Relaxed structures: Zn3SSeTe

In Zn3SSeTe, one Se atom in 6 (site 1 of 2) was replaced by Br, Sb or I. All runs used one cell of 36 atoms, in which the atoms and the lattice relaxed.

Zn3SSeTe (P3m1), relaxed in r2SCAN (VASP):
{"group": "P3m1", "cell": {"a": 4.046, "c": 19.911}, "sites": [["S", "1b", "1/3", "2/3", 0.7846], ["S", "1c", "2/3", "1/3", 0.633], ["Se", "1b", "1/3", "2/3", 0.4748], ["Se", "1c", "2/3", "1/3", 0.9416], ["Te", "1b", "1/3", "2/3", 0.1147], ["Te", "1c", "2/3", "1/3", 0.2991], ["Zn", "1b", "1/3", "2/3", 0.3521], ["Zn", "1b", "1/3", "2/3", 0.6669], ["Zn", "1b", "1/3", "2/3", 0.982], ["Zn", "1c", "2/3", "1/3", 0.1677], ["Zn", "1c", "2/3", "1/3", 0.5155], ["Zn", "1c", "2/3", "1/3", 0.8179]]}

Br substituting for Se (site 1 of 2) in Zn3SSeTe (P3m1), 1 in 6, relaxed in r2SCAN (VASP):
{"group": "P31m", "cell": {"a": 7.07, "c": 19.932}, "sites": [["Br", "1a", 0, 0, 0.5243], ["S", "1a", 0, 0, 0.2147], ["S", "2b", "1/3", "2/3", 0.2135], ["S", "3c", 0, 0.6656, 0.365], ["Se", "2b", "1/3", "2/3", 0.5262], ["Se", "3c", 0, 0.6672, 0.058], ["Te", "1a", 0, 0, 0.8849], ["Te", "2b", "1/3", "2/3", 0.8864], ["Te", "3c", 0, 0.6627, 0.702], ["Zn", "1a", 0, 0, 0.0192], ["Zn", "1a", 0, 0, 0.3319], ["Zn", "1a", 0, 0, 0.6574], ["Zn", "2b", "1/3", "2/3", 0.0201], ["Zn", "2b", "1/3", "2/3", 0.3301], ["Zn", "2b", "1/3", "2/3", 0.6494], ["Zn", "3c", 0, 0.638, 0.4795], ["Zn", "3c", 0, 0.6649, 0.8351], ["Zn", "3c", 0, 0.6674, 0.1825]]}

Br substituting for Se (site 1 of 2) in Zn3SSeTe (P3m1), 1 in 6, relaxed in PBE (VASP):
{"group": "P31m", "cell": {"a": 7.168, "c": 20.161}, "sites": [["Br", "1a", 0, 0, 0.5255], ["S", "1a", 0, 0, 0.2146], ["S", "2b", "1/3", "2/3", 0.2132], ["S", "3c", 0, 0.666, 0.3647], ["Se", "2b", "1/3", "2/3", 0.5259], ["Se", "3c", 0, 0.6673, 0.0573], ["Te", "1a", 0, 0, 0.8851], ["Te", "2b", "1/3", "2/3", 0.8864], ["Te", "3c", 0, 0.6615, 0.702], ["Zn", "1a", 0, 0, 0.0204], ["Zn", "1a", 0, 0, 0.3312], ["Zn", "1a", 0, 0, 0.66], ["Zn", "2b", "1/3", "2/3", 0.0216], ["Zn", "2b", "1/3", "2/3", 0.3294], ["Zn", "2b", "1/3", "2/3", 0.6496], ["Zn", "3c", 0, 0.6367, 0.4785], ["Zn", "3c", 0, 0.6653, 0.8361], ["Zn", "3c", 0, 0.6674, 0.1818]]}

Sb substituting for Se (site 1 of 2) in Zn3SSeTe (P3m1), 1 in 6, spin-polarized, relaxed in r2SCAN (VASP):
{"group": "P31m", "cell": {"a": 7.001, "c": 20.113}, "sites": [["S", "1a", 0, 0, 0.2156], ["S", "2b", "1/3", "2/3", 0.2133], ["S", "3c", 0, 0.6619, 0.3638], ["Sb", "1a", 0, 0, 0.5267], ["Se", "2b", "1/3", "2/3", 0.5247], ["Se", "3c", 0, 0.668, 0.0589], ["Te", "1a", 0, 0, 0.8856], ["Te", "2b", "1/3", "2/3", 0.8885], ["Te", "3c", 0, 0.6624, 0.7041], ["Zn", "1a", 0, 0, 0.0183], ["Zn", "1a", 0, 0, 0.3338], ["Zn", "1a", 0, 0, 0.652], ["Zn", "2b", "1/3", "2/3", 0.0208], ["Zn", "2b", "1/3", "2/3", 0.3305], ["Zn", "2b", "1/3", "2/3", 0.6458], ["Zn", "3c", 0, 0.6592, 0.4812], ["Zn", "3c", 0, 0.6631, 0.8332], ["Zn", "3c", 0, 0.6677, 0.1825]]}

Sb substituting for Se (site 1 of 2) in Zn3SSeTe (P3m1), 1 in 6, spin-polarized, relaxed in PBE (VASP):
{"group": "P31m", "cell": {"a": 7.082, "c": 20.344}, "sites": [["S", "1a", 0, 0, 0.2157], ["S", "2b", "1/3", "2/3", 0.2134], ["S", "3c", 0, 0.6622, 0.364], ["Sb", "1a", 0, 0, 0.5271], ["Se", "2b", "1/3", "2/3", 0.5248], ["Se", "3c", 0, 0.6681, 0.0588], ["Te", "1a", 0, 0, 0.8852], ["Te", "2b", "1/3", "2/3", 0.8884], ["Te", "3c", 0, 0.6622, 0.7041], ["Zn", "1a", 0, 0, 0.0177], ["Zn", "1a", 0, 0, 0.3337], ["Zn", "1a", 0, 0, 0.6523], ["Zn", "2b", "1/3", "2/3", 0.0205], ["Zn", "2b", "1/3", "2/3", 0.3304], ["Zn", "2b", "1/3", "2/3", 0.6459], ["Zn", "3c", 0, 0.6603, 0.4814], ["Zn", "3c", 0, 0.6627, 0.8332], ["Zn", "3c", 0, 0.6681, 0.1825]]}

I substituting for Se (site 1 of 2) in Zn3SSeTe (P3m1), 1 in 6, relaxed in r2SCAN (VASP):
{"group": "P31m", "cell": {"a": 7.106, "c": 19.995}, "sites": [["I", "1a", 0, 0, 0.5266], ["S", "1a", 0, 0, 0.2141], ["S", "2b", "1/3", "2/3", 0.212], ["S", "3c", 0, 0.6641, 0.3633], ["Se", "2b", "1/3", "2/3", 0.5258], ["Se", "3c", 0, 0.6678, 0.0572], ["Te", "1a", 0, 0, 0.885], ["Te", "2b", "1/3", "2/3", 0.8875], ["Te", "3c", 0, 0.6583, 0.7036], ["Zn", "1a", 0, 0, 0.02], ["Zn", "1a", 0, 0, 0.3304], ["Zn", "1a", 0, 0, 0.6667], ["Zn", "2b", "1/3", "2/3", 0.0222], ["Zn", "2b", "1/3", "2/3", 0.3278], ["Zn", "2b", "1/3", "2/3", 0.6495], ["Zn", "3c", 0, 0.627, 0.4768], ["Zn", "3c", 0, 0.6641, 0.8372], ["Zn", "3c", 0, 0.6677, 0.1812]]}

I substituting for Se (site 1 of 2) in Zn3SSeTe (P3m1), 1 in 6, relaxed in PBE (VASP):
{"group": "P31m", "cell": {"a": 7.19, "c": 20.236}, "sites": [["I", "1a", 0, 0, 0.5268], ["S", "1a", 0, 0, 0.214], ["S", "2b", "1/3", "2/3", 0.2121], ["S", "3c", 0, 0.664, 0.3632], ["Se", "2b", "1/3", "2/3", 0.5257], ["Se", "3c", 0, 0.6676, 0.0571], ["Te", "1a", 0, 0, 0.885], ["Te", "2b", "1/3", "2/3", 0.8874], ["Te", "3c", 0, 0.6579, 0.7036], ["Zn", "1a", 0, 0, 0.0202], ["Zn", "1a", 0, 0, 0.3303], ["Zn", "1a", 0, 0, 0.6672], ["Zn", "2b", "1/3", "2/3", 0.0222], ["Zn", "2b", "1/3", "2/3", 0.3279], ["Zn", "2b", "1/3", "2/3", 0.6495], ["Zn", "3c", 0, 0.6273, 0.4764], ["Zn", "3c", 0, 0.6641, 0.8373], ["Zn", "3c", 0, 0.6675, 0.1813]]}
